Relaxed structures: WMo2CrN4

Films of WMo2CrN4 with (11-20) faces were cut to different thicknesses. Each has the bulk's composition, and bare surfaces. The in-plane lattice was held at the bulk's, and all atoms relaxed.

The (11-20) surface of WMo2CrN4 (P-3m1), 4.2 Å film, relaxed in LDA (VASP) (doubtful):
24
Lattice="10.9582 0 0 0 4.8477 0 0 0 15.7988" pbc="T T F"
N 6.842 0.866 6.554
N 9.757 0.931 6.589
Mo 8.309 2.287 6.649
W 5.479 2.424 6.649
Mo 2.649 2.56 6.649
N 1.201 3.916 6.589
N 4.116 3.982 6.554
Cr 0 2.424 6.803
Cr 0 0 7.899
W 5.479 0 7.899
Mo 8.295 0.039 7.899
N 1.284 1.505 7.899
N 4.055 1.548 7.899
N 6.903 3.3 7.899
N 9.675 3.343 7.899
Mo 2.663 4.808 7.899
Cr 0 2.424 8.996
Mo 8.309 2.287 9.15
W 5.479 2.424 9.15
Mo 2.649 2.56 9.15
N 6.842 0.866 9.244
N 9.757 0.931 9.21
N 1.201 3.916 9.21
N 4.116 3.982 9.244

The (11-20) surface of WMo2CrN4 (P-3m1), 5.6 Å film, relaxed in LDA (VASP) (doubtful):
32
Lattice="10.9582 0 0 0 4.8477 0 0 0 17.1982" pbc="T T F"
N 6.847 0.885 6.565
N 9.782 0.958 6.602
Mo 8.319 2.342 6.637
Mo 2.639 2.506 6.637
N 1.176 3.889 6.602
N 4.111 3.962 6.565
W 5.479 2.424 6.712
Cr 0 2.424 6.929
Cr 0 0 7.85
W 5.479 0 7.837
Mo 8.307 0.076 7.832
Mo 2.651 4.772 7.832
N 1.328 1.524 7.898
N 3.986 1.555 7.857
N 6.972 3.293 7.857
N 9.63 3.323 7.898
N 6.972 0.869 9.341
N 9.63 0.899 9.3
Cr 0 2.424 9.349
N 1.328 3.948 9.3
N 3.986 3.978 9.341
Mo 2.651 2.348 9.367
W 5.479 2.424 9.361
Mo 8.307 2.5 9.367
Cr 0 0 10.269
W 5.479 0 10.486
Mo 2.639 0.082 10.561
N 1.176 1.466 10.596
N 4.111 1.538 10.633
N 6.847 3.309 10.633
N 9.782 3.382 10.596
Mo 8.319 4.765 10.561

The (11-20) surface of WMo2CrN4 (P-3m1), 7.0 Å film, relaxed in LDA (VASP) (doubtful):
40
Lattice="10.9582 0 0 0 4.8477 0 0 0 18.5976" pbc="T T F"
N 6.866 0.883 6.559
N 9.768 0.943 6.583
Mo 8.309 2.319 6.595
W 5.479 2.424 6.644
Mo 2.65 2.529 6.595
N 1.19 3.904 6.583
N 4.093 3.965 6.559
Cr 0 2.424 6.863
Cr 0 0 7.782
W 5.479 0 7.819
Mo 8.318 0.04 7.844
Mo 2.64 4.808 7.844
N 1.305 1.565 7.902
N 4.006 1.584 7.872
N 6.952 3.264 7.872
N 9.653 3.283 7.902
N 6.933 0.806 9.299
N 9.674 0.823 9.299
Cr 0 2.424 9.299
Mo 2.646 2.379 9.299
W 5.479 2.424 9.299
Mo 8.312 2.469 9.299
N 1.284 4.025 9.299
N 4.026 4.042 9.299
N 1.305 1.565 10.695
N 4.006 1.584 10.725
N 6.952 3.264 10.725
N 9.653 3.283 10.695
Cr 0 0 10.816
W 5.479 0 10.779
Mo 8.318 0.04 10.753
Mo 2.64 4.808 10.753
Cr 0 2.424 11.735
N 6.866 0.883 12.039
N 9.768 0.943 12.015
Mo 8.309 2.319 12.002
W 5.479 2.424 11.954
Mo 2.65 2.529 12.002
N 1.19 3.904 12.015
N 4.093 3.965 12.039
